Relaxed structures: SrAg6F8

In SrAg6F8, one F atom in 24 (7-fold site) was replaced by O or Cl. All runs used one cell of 45 atoms, in which the atoms and the lattice relaxed.

SrAg6F8 (R-3), relaxed in r2SCAN:
{"group": "R-3", "cell": {"a": 9.517, "c": 8.964}, "sites": [["Ag", "18f", 0.0042, 0.2191, 0.3807], ["F", "6c", 0, 0, 0.2812], ["F", "18f", 0.0444, 0.7808, 0.1008], ["Sr", "3a", 0, 0, 0]]}

O substituting for F (7-fold site) in SrAg6F8 (R-3), 1 in 24, spin-polarized, relaxed in r2SCAN:
{"group": "P3", "cell": {"a": 9.426, "c": 9.062}, "sites": [["Ag", "3d", 0.0114, 0.2043, 0.3862], ["Ag", "3d", 0.1123, 0.6682, 0.2876], ["Ag", "3d", 0.1161, 0.4557, 0.053], ["Ag", "3d", 0.2182, 0.2139, 0.6228], ["Ag", "3d", 0.4476, 0.1185, 0.7146], ["Ag", "3d", 0.4542, 0.3383, 0.9473], ["F", "1a", 0, 0, 0.7267], ["F", "1b", "1/3", "2/3", 0.381], ["F", "1b", "1/3", "2/3", 0.9424], ["F", "1c", "2/3", "1/3", 0.0574], ["F", "1c", "2/3", "1/3", 0.6131], ["F", "3d", 0.043, 0.7743, 0.095], ["F", "3d", 0.0726, 0.6245, 0.7632], ["F", "3d", 0.104, 0.4029, 0.5507], ["F", "3d", 0.2655, 0.0409, 0.899], ["F", "3d", 0.4039, 0.2886, 0.4389], ["F", "3d", 0.4338, 0.0641, 0.2401], ["O", "1a", 0, 0, 0.2862], ["Sr", "1a", 0, 0, 0.0045], ["Sr", "1b", "1/3", "2/3", 0.6588], ["Sr", "1c", "2/3", "1/3", 0.3348]]}

O substituting for F (7-fold site) in SrAg6F8 (R-3), 1 in 24, spin-polarized, relaxed in PBEsol:
{"group": "P3", "cell": {"a": 9.212, "c": 9.287}, "sites": [["Ag", "3d", 0.0149, 0.2027, 0.3921], ["Ag", "3d", 0.1192, 0.6736, 0.2803], ["Ag", "3d", 0.1213, 0.4637, 0.0601], ["Ag", "3d", 0.2178, 0.2067, 0.6165], ["Ag", "3d", 0.4516, 0.1252, 0.7228], ["Ag", "3d", 0.46, 0.3421, 0.9417], ["F", "1a", 0, 0, 0.7357], ["F", "1b", "1/3", "2/3", 0.3907], ["F", "1b", "1/3", "2/3", 0.9334], ["F", "1c", "2/3", "1/3", 0.0652], ["F", "1c", "2/3", "1/3", 0.6049], ["F", "3d", 0.0333, 0.7656, 0.0939], ["F", "3d", 0.0717, 0.6319, 0.7608], ["F", "3d", 0.0919, 0.3985, 0.552], ["F", "3d", 0.2682, 0.0319, 0.9013], ["F", "3d", 0.4041, 0.2985, 0.4359], ["F", "3d", 0.4261, 0.0612, 0.2391], ["O", "1a", 0, 0, 0.2832], ["Sr", "1a", 0, 0, 0.0056], ["Sr", "1b", "1/3", "2/3", 0.6578], ["Sr", "1c", "2/3", "1/3", 0.334]]}

Cl substituting for F (7-fold site) in SrAg6F8 (R-3), 1 in 24, relaxed in r2SCAN:
{"group": "P3", "cell": {"a": 9.461, "c": 9.282}, "sites": [["Ag", "3d", 0.0055, 0.2437, 0.3981], ["Ag", "3d", 0.1133, 0.4511, 0.0466], ["Ag", "3d", 0.1213, 0.6762, 0.277], ["Ag", "3d", 0.2265, 0.2213, 0.6157], ["Ag", "3d", 0.4555, 0.339, 0.9533], ["Ag", "3d", 0.4576, 0.1283, 0.7209], ["Cl", "1a", 0, 0, 0.303], ["F", "1a", 0, 0, 0.7067], ["F", "1b", "1/3", "2/3", 0.3863], ["F", "1b", "1/3", "2/3", 0.946], ["F", "1c", "2/3", "1/3", 0.0582], ["F", "1c", "2/3", "1/3", 0.6022], ["F", "3d", 0.0475, 0.7816, 0.0876], ["F", "3d", 0.0664, 0.6254, 0.7727], ["F", "3d", 0.1099, 0.4102, 0.5829], ["F", "3d", 0.2676, 0.0452, 0.8932], ["F", "3d", 0.404, 0.2951, 0.4279], ["F", "3d", 0.4494, 0.0672, 0.23], ["Sr", "1a", 0, 0, 0.9757], ["Sr", "1b", "1/3", "2/3", 0.6746], ["Sr", "1c", "2/3", "1/3", 0.3297]]}

Cl substituting for F (7-fold site) in SrAg6F8 (R-3), 1 in 24, relaxed in PBEsol:
{"group": "P3", "cell": {"a": 9.171, "c": 9.607}, "sites": [["Ag", "3d", 0.0145, 0.2367, 0.4087], ["Ag", "3d", 0.1193, 0.4605, 0.0571], ["Ag", "3d", 0.1265, 0.6773, 0.2711], ["Ag", "3d", 0.229, 0.2164, 0.6089], ["Ag", "3d", 0.4605, 0.3425, 0.9479], ["Ag", "3d", 0.466, 0.1387, 0.7289], ["Cl", "1a", 0, 0, 0.2901], ["F", "1a", 0, 0, 0.7143], ["F", "1b", "1/3", "2/3", 0.3959], ["F", "1b", "1/3", "2/3", 0.9352], ["F", "1c", "2/3", "1/3", 0.0677], ["F", "1c", "2/3", "1/3", 0.5909], ["F", "3d", 0.0395, 0.7755, 0.0866], ["F", "3d", 0.0669, 0.6383, 0.7714], ["F", "3d", 0.0929, 0.4119, 0.5795], ["F", "3d", 0.2729, 0.0356, 0.8941], ["F", "3d", 0.4013, 0.3013, 0.4236], ["F", "3d", 0.4336, 0.0624, 0.2337], ["Sr", "1a", 0, 0, 0.9709], ["Sr", "1b", "1/3", "2/3", 0.6727], ["Sr", "1c", "2/3", "1/3", 0.328]]}
